Relaxed structures: SrIn2

In SrIn2, one Sr atom in 8 was replaced by K, Ca or Y. All runs used one cell of 24 atoms, in which the atoms and the lattice relaxed.

SrIn2 (Cmcm), relaxed in PBE (Quantum ESPRESSO):
{"group": "Cmcm", "cell": {"a": 5.092, "b": 8.82, "c": 8.13}, "sites": [["In", "8f", 0, 0.3333, 0.5454], ["Sr", "4c", 0, 0, 0.25]]}

K substituting for Sr in SrIn2 (Cmcm), 1 in 8, relaxed in PBE (Quantum ESPRESSO):
{"group": "Fmm2", "cell": {"a": 10.197, "b": 16.339, "c": 17.656}, "sites": [["In", "8c", 0, 0.1015, 0.7919], ["In", "8c", 0, 0.1025, 0.2916], ["In", "8c", 0, 0.1483, 0.9583], ["In", "8c", 0, 0.1483, 0.458], ["In", "16e", 0.2495, 0.102, 0.0416], ["In", "16e", 0.2496, 0.1484, 0.2085], ["K", "4a", 0, 0, 0.6249], ["Sr", "4a", 0, 0, 0.1245], ["Sr", "8b", 0.25, 0.25, 0.375], ["Sr", "8c", 0, 0.2487, 0.6249], ["Sr", "8d", 0.2495, 0, 0.8753]]}

Ca substituting for Sr in SrIn2 (Cmcm), 1 in 8, relaxed in PBE (Quantum ESPRESSO):
{"group": "Fmm2", "cell": {"a": 10.155, "b": 16.173, "c": 17.591}, "sites": [["Ca", "4a", 0, 0, 0.6252], ["In", "8c", 0, 0.1012, 0.7894], ["In", "8c", 0, 0.1022, 0.2916], ["In", "8c", 0, 0.1455, 0.9584], ["In", "8c", 0, 0.1473, 0.4584], ["In", "16e", 0.2465, 0.1008, 0.5428], ["In", "16e", 0.25, 0.1475, 0.7083], ["Sr", "4a", 0, 0, 0.1248], ["Sr", "8b", 0.25, 0.25, 0.3755], ["Sr", "8c", 0, 0.2494, 0.6245], ["Sr", "8d", 0.2496, 0, 0.875]]}

Y substituting for Sr in SrIn2 (Cmcm), 1 in 8, relaxed in PBE (Quantum ESPRESSO):
{"group": "Fmm2", "cell": {"a": 10.147, "b": 16.045, "c": 17.602}, "sites": [["In", "8c", 0, 0.1013, 0.292], ["In", "8c", 0, 0.1016, 0.7879], ["In", "8c", 0, 0.1438, 0.9588], ["In", "8c", 0, 0.1465, 0.4584], ["In", "16e", 0.2442, 0.1008, 0.5435], ["In", "16e", 0.2495, 0.1461, 0.2081], ["Sr", "4a", 0, 0, 0.1251], ["Sr", "8b", 0.25, 0.25, 0.3753], ["Sr", "8c", 0, 0.2494, 0.6246], ["Sr", "8d", 0.2497, 0, 0.8751], ["Y", "4a", 0, 0, 0.6248]]}
